Relaxed structures: Ti2TeSe6

In a sheet of Ti2TeSe6, one Te atom in 5 was replaced by V, Sb or Po. All runs used one cell of 45 atoms, in which the atoms and the in-plane lattice relaxed.

A sheet of Ti2TeSe6, relaxed in r2SCAN:
45
Lattice="-9.2377 9.7606 0 -9.2377 -9.7606 0 0 0 16.2035" pbc="T T F"
Se -16.628 -1.311 6.533
Se -12.933 -1.311 6.533
Se -9.238 -1.311 6.533
Se -5.543 -1.311 6.533
Se -1.848 -1.311 6.533
Se -9.238 -7.45 6.608
Se -11.085 -4.352 6.604
Se -7.39 -4.352 6.604
Se -14.78 2.311 6.608
Se -11.085 2.311 6.608
Se -7.39 2.311 6.608
Se -3.695 2.311 6.608
Se -12.933 5.409 6.604
Se -9.238 5.409 6.604
Se -5.543 5.409 6.604
Ti -11.085 -6.392 8.082
Ti -7.39 -6.392 8.082
Ti -12.933 -3.369 8.121
Ti -9.238 -3.369 8.121
Ti -5.543 -3.369 8.121
Te -14.78 0 8.102
Te -11.085 0 8.102
Te -7.39 0 8.102
Te -3.695 0 8.102
Te 0 0 8.102
Ti -12.933 3.369 8.082
Ti -9.238 3.369 8.082
Ti -5.543 3.369 8.082
Ti -11.085 6.392 8.121
Ti -7.39 6.392 8.121
Se -12.933 -5.409 9.599
Se -9.238 -5.409 9.599
Se -5.543 -5.409 9.599
Se -14.78 -2.311 9.596
Se -11.085 -2.311 9.596
Se -7.39 -2.311 9.596
Se -3.695 -2.311 9.596
Se -11.085 4.352 9.599
Se -7.39 4.352 9.599
Se -9.238 7.45 9.596
Se -16.628 1.311 9.67
Se -12.933 1.311 9.67
Se -9.238 1.311 9.67
Se -5.543 1.311 9.67
Se -1.848 1.311 9.67

A sheet of Ti2TeSe6, relaxed in PBEsol:
45
Lattice="-9.0804 9.6141 0 -9.0804 -9.6141 0 0 0 16.2035" pbc="T T F"
Se -16.345 -1.318 6.533
Se -12.713 -1.318 6.533
Se -9.08 -1.318 6.533
Se -5.448 -1.318 6.533
Se -1.816 -1.318 6.533
Se -9.08 -7.326 6.606
Se -10.896 -4.279 6.577
Se -7.264 -4.279 6.577
Se -14.529 2.288 6.606
Se -10.896 2.288 6.606
Se -7.264 2.288 6.606
Se -3.632 2.288 6.606
Se -12.713 5.336 6.577
Se -9.08 5.336 6.577
Se -5.448 5.336 6.577
Ti -10.896 -6.271 8.079
Ti -7.264 -6.271 8.079
Ti -12.713 -3.344 8.125
Ti -9.08 -3.344 8.125
Ti -5.448 -3.344 8.125
Te -14.529 0 8.102
Te -10.896 0 8.102
Te -7.264 0 8.102
Te -3.632 0 8.102
Te 0 0 8.102
Ti -12.713 3.344 8.079
Ti -9.08 3.344 8.079
Ti -5.448 3.344 8.079
Ti -10.896 6.271 8.125
Ti -7.264 6.271 8.125
Se -12.713 -5.336 9.626
Se -9.08 -5.336 9.626
Se -5.448 -5.336 9.626
Se -14.529 -2.288 9.598
Se -10.896 -2.288 9.598
Se -7.264 -2.288 9.598
Se -3.632 -2.288 9.598
Se -10.896 4.279 9.626
Se -7.264 4.279 9.626
Se -9.08 7.326 9.598
Se -16.345 1.318 9.67
Se -12.713 1.318 9.67
Se -9.08 1.318 9.67
Se -5.448 1.318 9.67
Se -1.816 1.318 9.67

V substituting for Te in a sheet of Ti2TeSe6, 1 in 5, spin-polarized, relaxed in r2SCAN:
45
Lattice="-9.1856 9.6342 0 -9.1856 -9.6342 0 0 0 16.2035" pbc="T T F"
Se -12.855 -1.292 6.527
Se -9.186 -1.299 6.511
Se -5.516 -1.292 6.527
Se -9.186 -7.533 6.583
Se -11.026 -4.338 6.567
Se -7.345 -4.338 6.567
Se -16.659 -1.139 6.628
Se -1.712 -1.139 6.628
Se -14.676 2.271 6.583
Se -11.009 2.315 6.623
Se -7.362 2.315 6.623
Se -3.695 2.271 6.583
Se -12.817 5.382 6.618
Se -9.186 5.415 6.636
Se -5.554 5.382 6.618
Ti -10.976 -6.419 8.02
Ti -7.395 -6.419 8.02
Ti -12.849 -3.357 8.106
Ti -9.186 -3.371 8.073
Ti -5.522 -3.357 8.106
Te -14.703 0 8.102
Te -11.019 0 8.102
Te -7.352 0 8.102
Te -3.668 0 8.102
V 0 0 8.102
Ti -12.849 3.357 8.098
Ti -9.186 3.371 8.13
Ti -5.522 3.357 8.098
Ti -10.976 6.419 8.184
Ti -7.395 6.419 8.184
Se -12.817 -5.382 9.585
Se -9.186 -5.415 9.567
Se -5.554 -5.382 9.585
Se -14.676 -2.271 9.621
Se -11.009 -2.315 9.581
Se -7.362 -2.315 9.581
Se -3.695 -2.271 9.621
Se -16.659 1.139 9.576
Se -1.712 1.139 9.576
Se -11.026 4.338 9.637
Se -7.345 4.338 9.637
Se -9.186 7.533 9.62
Se -12.855 1.292 9.677
Se -9.186 1.299 9.692
Se -5.516 1.292 9.677

V substituting for Te in a sheet of Ti2TeSe6, 1 in 5, spin-polarized, relaxed in PBEsol:
45
Lattice="-9.029 9.461 0 -9.029 -9.461 0 0 0 16.2035" pbc="T T F"
Se -10.832 -4.29 6.538
Se -7.226 -4.29 6.538
Se -12.625 -1.301 6.519
Se -9.029 -1.306 6.513
Se -5.433 -1.301 6.519
Se -9.029 -7.435 6.584
Se -16.393 -1.102 6.607
Se -1.665 -1.102 6.607
Se -14.409 2.246 6.577
Se -3.649 2.246 6.577
Se -10.815 2.291 6.623
Se -7.243 2.291 6.623
Se -12.585 5.304 6.593
Se -9.029 5.347 6.608
Se -5.473 5.304 6.593
Ti -10.799 -6.331 8.034
Ti -7.259 -6.331 8.034
Ti -9.029 -3.376 8.075
Ti -12.612 -3.33 8.097
Ti -5.446 -3.33 8.097
Te -14.425 0 8.102
Te -10.816 0 8.102
Te -7.242 0 8.102
Te -3.633 0 8.102
V 0 0 8.102
Ti -12.612 3.33 8.107
Ti -5.446 3.33 8.107
Ti -9.029 3.376 8.128
Ti -10.799 6.331 8.169
Ti -7.259 6.331 8.169
Se -12.585 -5.304 9.611
Se -9.029 -5.347 9.596
Se -5.473 -5.304 9.611
Se -10.815 -2.291 9.58
Se -7.243 -2.291 9.58
Se -14.409 -2.246 9.626
Se -3.649 -2.246 9.626
Se -16.393 1.102 9.596
Se -1.665 1.102 9.596
Se -9.029 7.435 9.619
Se -12.625 1.301 9.684
Se -9.029 1.306 9.691
Se -5.433 1.301 9.684
Se -10.832 4.29 9.665
Se -7.226 4.29 9.665

Sb substituting for Te in a sheet of Ti2TeSe6, 1 in 5, relaxed in r2SCAN:
45
Lattice="-9.212 9.7506 0 -9.212 -9.7506 0 0 0 16.2035" pbc="T T F"
Se -16.591 -1.314 6.536
Se -12.91 -1.308 6.532
Se -9.212 -1.302 6.529
Se -5.514 -1.308 6.532
Se -1.833 -1.314 6.536
Se -9.212 -7.437 6.619
Se -11.051 -4.352 6.586
Se -7.373 -4.352 6.586
Se -14.739 2.315 6.623
Se -11.055 2.316 6.619
Se -7.369 2.316 6.619
Se -3.685 2.315 6.623
Se -12.897 5.392 6.591
Se -9.212 5.388 6.589
Se -5.527 5.392 6.591
Ti -11.043 -6.393 8.094
Ti -7.381 -6.393 8.094
Ti -12.891 -3.379 8.101
Ti -9.212 -3.366 8.106
Ti -5.534 -3.379 8.101
Te -14.757 0 8.102
Te -11.061 0 8.102
Te -7.363 0 8.102
Te -3.667 0 8.102
Sb 0 0 8.102
Ti -12.891 3.379 8.102
Ti -9.212 3.366 8.098
Ti -5.534 3.379 8.102
Ti -11.043 6.393 8.11
Ti -7.381 6.393 8.11
Se -12.897 -5.392 9.612
Se -9.212 -5.388 9.615
Se -5.527 -5.392 9.612
Se -14.739 -2.315 9.581
Se -11.055 -2.316 9.584
Se -7.369 -2.316 9.584
Se -3.685 -2.315 9.581
Se -11.051 4.352 9.618
Se -7.373 4.352 9.618
Se -9.212 7.437 9.584
Se -16.591 1.314 9.668
Se -12.91 1.308 9.671
Se -9.212 1.302 9.674
Se -5.514 1.308 9.671
Se -1.833 1.314 9.668

Sb substituting for Te in a sheet of Ti2TeSe6, 1 in 5, relaxed in PBEsol:
45
Lattice="-9.0275 9.6351 0 -9.0275 -9.6351 0 0 0 16.2035" pbc="T T F"
Se -16.244 -1.346 6.521
Se -12.652 -1.318 6.533
Se -9.028 -1.322 6.525
Se -5.403 -1.318 6.533
Se -1.811 -1.346 6.521
Se -9.028 -7.319 6.605
Se -10.831 -4.302 6.556
Se -7.224 -4.302 6.556
Se -14.444 2.298 6.631
Se -10.833 2.301 6.624
Se -7.222 2.301 6.624
Se -3.611 2.298 6.631
Se -12.642 5.317 6.558
Se -9.028 5.325 6.561
Se -5.413 5.317 6.558
Ti -10.818 -6.31 8.099
Ti -7.237 -6.31 8.099
Ti -12.623 -3.374 8.091
Ti -9.028 -3.351 8.099
Ti -5.432 -3.374 8.091
Te -14.459 0 8.102
Te -10.842 0 8.102
Te -7.213 0 8.102
Te -3.596 0 8.102
Sb 0 0 8.102
Ti -12.623 3.374 8.112
Ti -9.028 3.351 8.105
Ti -5.432 3.374 8.112
Ti -10.818 6.31 8.105
Ti -7.237 6.31 8.105
Se -12.642 -5.317 9.646
Se -9.028 -5.325 9.643
Se -5.413 -5.317 9.646
Se -14.444 -2.298 9.573
Se -10.833 -2.301 9.58
Se -7.222 -2.301 9.58
Se -3.611 -2.298 9.573
Se -10.831 4.302 9.648
Se -7.224 4.302 9.648
Se -9.028 7.319 9.598
Se -16.244 1.346 9.683
Se -12.652 1.318 9.67
Se -9.028 1.322 9.679
Se -5.403 1.318 9.67
Se -1.811 1.346 9.683

Po substituting for Te in a sheet of Ti2TeSe6, 1 in 5, relaxed in r2SCAN:
45
Lattice="-9.2538 9.7911 0 -9.2538 -9.7911 0 0 0 16.2035" pbc="T T F"
Se -16.608 -1.349 6.503
Se -12.95 -1.304 6.541
Se -9.254 -1.324 6.532
Se -5.557 -1.304 6.541
Se -1.899 -1.349 6.503
Se -9.254 -7.407 6.578
Se -11.112 -4.352 6.616
Se -7.396 -4.352 6.616
Se -14.813 2.316 6.612
Se -11.104 2.314 6.603
Se -7.404 2.314 6.603
Se -3.695 2.316 6.612
Se -12.963 5.421 6.604
Se -9.254 5.428 6.605
Se -5.544 5.421 6.604
Ti -11.107 -6.417 8.086
Ti -7.4 -6.417 8.086
Ti -12.948 -3.384 8.129
Ti -9.254 -3.374 8.133
Ti -5.559 -3.384 8.129
Te -14.787 0 8.102
Te -11.096 0 8.102
Te -7.412 0 8.102
Te -3.721 0 8.102
Po 0 0 8.102
Ti -12.948 3.384 8.074
Ti -9.254 3.374 8.071
Ti -5.559 3.384 8.074
Ti -11.107 6.417 8.118
Ti -7.4 6.417 8.118
Se -12.963 -5.421 9.599
Se -9.254 -5.428 9.599
Se -5.544 -5.421 9.599
Se -14.813 -2.316 9.591
Se -11.104 -2.314 9.6
Se -7.404 -2.314 9.6
Se -3.695 -2.316 9.591
Se -11.112 4.352 9.588
Se -7.396 4.352 9.588
Se -9.254 7.407 9.626
Se -16.608 1.349 9.7
Se -12.95 1.304 9.662
Se -9.254 1.324 9.672
Se -5.557 1.304 9.662
Se -1.899 1.349 9.7

Po substituting for Te in a sheet of Ti2TeSe6, 1 in 5, relaxed in PBEsol:
45
Lattice="-9.0951 9.6384 0 -9.0951 -9.6384 0 0 0 16.2035" pbc="T T F"
Se -16.321 -1.358 6.499
Se -1.869 -1.358 6.499
Se -12.728 -1.309 6.543
Se -9.095 -1.336 6.534
Se -5.462 -1.309 6.543
Se -9.095 -7.275 6.57
Se -10.923 -4.277 6.59
Se -7.267 -4.277 6.59
Se -14.559 2.287 6.612
Se -10.914 2.289 6.6
Se -7.276 2.289 6.6
Se -3.631 2.287 6.612
Se -12.744 5.338 6.578
Se -5.446 5.338 6.578
Se -9.095 5.356 6.578
Ti -10.914 -6.294 8.082
Ti -7.276 -6.294 8.082
Ti -12.726 -3.36 8.13
Ti -5.464 -3.36 8.13
Ti -9.095 -3.347 8.139
Te -14.539 0 8.102
Te -10.906 0 8.102
Te -7.284 0 8.102
Te -3.652 0 8.102
Po 0 0 8.102
Ti -9.095 3.347 8.064
Ti -12.726 3.36 8.074
Ti -5.464 3.36 8.074
Ti -10.914 6.294 8.122
Ti -7.276 6.294 8.122
Se -9.095 -5.356 9.625
Se -12.744 -5.338 9.626
Se -5.446 -5.338 9.626
Se -14.559 -2.287 9.592
Se -10.914 -2.289 9.603
Se -7.276 -2.289 9.603
Se -3.631 -2.287 9.592
Se -10.923 4.277 9.613
Se -7.267 4.277 9.613
Se -9.095 7.275 9.634
Se -12.728 1.309 9.66
Se -9.095 1.336 9.67
Se -5.462 1.309 9.66
Se -16.321 1.358 9.704
Se -1.869 1.358 9.704
